Relaxed structures: Mg3Cd

The outermost plane of Cd on both faces of a (111) film of Mg3Cd was replaced by Li, Al or Sn. The film has 20 atoms in its cell. They relaxed, at the in-plane lattice that an earlier step gave it.

A (111) film of Mg3Cd, about 13 Å thick, relaxed in PBEsol (VASP):
20
Lattice="6.2271 0 0 -3.1135 5.3928 0 0 0 23.1687" pbc="T T F"
Mg 1.57 0.906 6.422
Mg 4.657 0.906 6.422
Mg 3.114 3.58 6.422
Cd 0 3.595 6.489
Mg 0 1.792 9.037
Cd 3.114 1.798 9.04
Mg -1.561 4.497 9.037
Mg 1.561 4.497 9.037
Cd 0 0 11.584
Mg 3.114 0 11.584
Mg -1.557 2.696 11.584
Mg 1.557 2.696 11.584
Mg 1.552 0.896 14.131
Mg 4.675 0.896 14.131
Cd 0 3.595 14.128
Mg 3.114 3.601 14.131
Mg 0 1.813 16.746
Cd 3.114 1.798 16.679
Mg -1.544 4.486 16.746
Mg 1.544 4.486 16.746

A (111) film of Mg3Cd, about 13 Å thick, with Li for the outermost Cd, relaxed in PBEsol (VASP):
20
Lattice="6.2271 0 0 -3.1135 5.3928 0 0 0 23.3211" pbc="T T F"
Li 0 3.595 6.447
Mg 1.56 0.901 6.534
Mg 4.667 0.901 6.534
Mg 3.114 3.591 6.534
Mg 0 1.799 9.09
Mg -1.556 4.493 9.09
Mg 1.556 4.493 9.09
Cd 3.114 1.798 9.164
Cd 0 0 11.661
Mg 3.114 0 11.661
Mg -1.557 2.696 11.661
Mg 1.557 2.696 11.661
Mg 1.558 0.899 14.232
Mg 4.669 0.899 14.232
Cd 0 3.595 14.157
Mg 3.114 3.594 14.232
Mg 0 1.802 16.787
Mg -1.553 4.492 16.787
Mg 1.553 4.492 16.787
Li 3.114 1.798 16.874

A (111) film of Mg3Cd, about 13 Å thick, with Al for the outermost Cd, relaxed in PBEsol (VASP):
20
Lattice="6.2271 0 0 -3.1135 5.3928 0 0 0 23.3211" pbc="T T F"
Mg 1.569 0.906 6.531
Mg 4.658 0.906 6.531
Mg 3.114 3.581 6.531
Al 0 3.595 6.693
Mg 0 1.799 9.111
Cd 3.114 1.798 9.114
Mg -1.555 4.493 9.111
Mg 1.555 4.493 9.111
Cd 0 0 11.661
Mg 3.114 0 11.661
Mg -1.557 2.696 11.661
Mg 1.557 2.696 11.661
Mg 1.558 0.9 14.21
Mg 4.669 0.9 14.21
Cd 0 3.595 14.207
Mg 3.114 3.594 14.21
Al 3.114 1.798 16.628
Mg 0 1.812 16.79
Mg -1.545 4.487 16.79
Mg 1.545 4.487 16.79

A (111) film of Mg3Cd, about 13 Å thick, with Sn for the outermost Cd, relaxed in PBEsol (VASP):
20
Lattice="6.2271 0 0 -3.1135 5.3928 0 0 0 23.3211" pbc="T T F"
Mg 1.569 0.906 6.548
Mg 4.658 0.906 6.548
Mg 3.114 3.581 6.548
Sn 0 3.595 6.623
Mg 0 1.787 9.124
Cd 3.114 1.798 9.083
Mg -1.566 4.499 9.124
Mg 1.566 4.499 9.124
Cd 0 0 11.661
Mg 3.114 0 11.661
Mg -1.557 2.696 11.661
Mg 1.557 2.696 11.661
Mg 1.548 0.894 14.198
Mg 4.679 0.894 14.198
Cd 0 3.595 14.238
Mg 3.114 3.605 14.198
Sn 3.114 1.798 16.698
Mg 0 1.812 16.773
Mg -1.545 4.487 16.773
Mg 1.545 4.487 16.773
